Magnetic moments of V9W4As (P63/mmc)

The starting structure is that of Hf9W4P (P63/mmc), with Hf replaced by V, and P replaced by As.

Method
VASP relaxed the atoms and the lattice in PBE, with PBE PAW potentials (V_pv, As, W_sv), a 520 eV cutoff, Gaussian smearing of 0.1 eV and 4×4×3 k-points along the computed cell's own vectors. The spins are collinear and spin–orbit coupling is left out, so no moment has an orbital part. An atom's moment is the part within a sphere round it, so the atoms' moments needn't add up to the cell's.

Computing times, on virtual CPUs of a shared Intel Xeon server
Method | k-points | Work | Runs | Total CPU time
PBE (VASP) | 4×4×3 | 1 cell of 28 atoms, relaxed | 3 | 2.5 h
A total includes any relaxation, mostly from another method's geometry, and further runs for band edges, spin states, other properties or references, whose cells and meshes can differ.

A machine-learned potential finds that the relaxed structure, once disturbed, distorts and gains about 12 meV per atom or more. The PBE formation energy is against the pure elements, each relaxed by the same method, and has no fitted corrections. In a test on known compounds, such values lay typically 0.05 eV per atom from measured enthalpies, and over 0.18 in one case of ten.

Structure
The crystal is hexagonal, P63/mmc (No. 194), with a = 7.805 Å, c = 8.236 Å. These and the sites are of the conventional cell, and the computed one has 28 atoms.

Element | Site | Position | Spin moment in PBE (μB)
V | 12k | 0.2018, 0.4035, 0.0451 | 0.00
V | 6h | 0.5249, 0.0498, 1/4 | 0.00
As | 2c | 1/3, 2/3, 1/4 | 0.00
W | 6h | 0.2430, 0.1215, 1/4 | 0.00
W | 2a | 0, 0, 0 | 0.00

Results
Net spin moment of the 28-atom cell: PBE gives 0.00 μB
Formation energy: PBE gives 0.163 eV/atom
Volume: PBE gives 15.52 Å³ per atom

In PBE the state given has no atom with a moment of 0.1 μB or more, and no gap or one of under 0.1 eV. Its spins started with sizes of 2.5 μB on V. The crystal was relaxed from a start with parallel spins. No antiparallel start was tried, and one might keep its moments. The relaxation kept the symmetry of the atoms and their starting spins. Any distortions of under 0.02 Å were then averaged out.

As the formation energy is positive, the crystal is unstable against its elements in this method.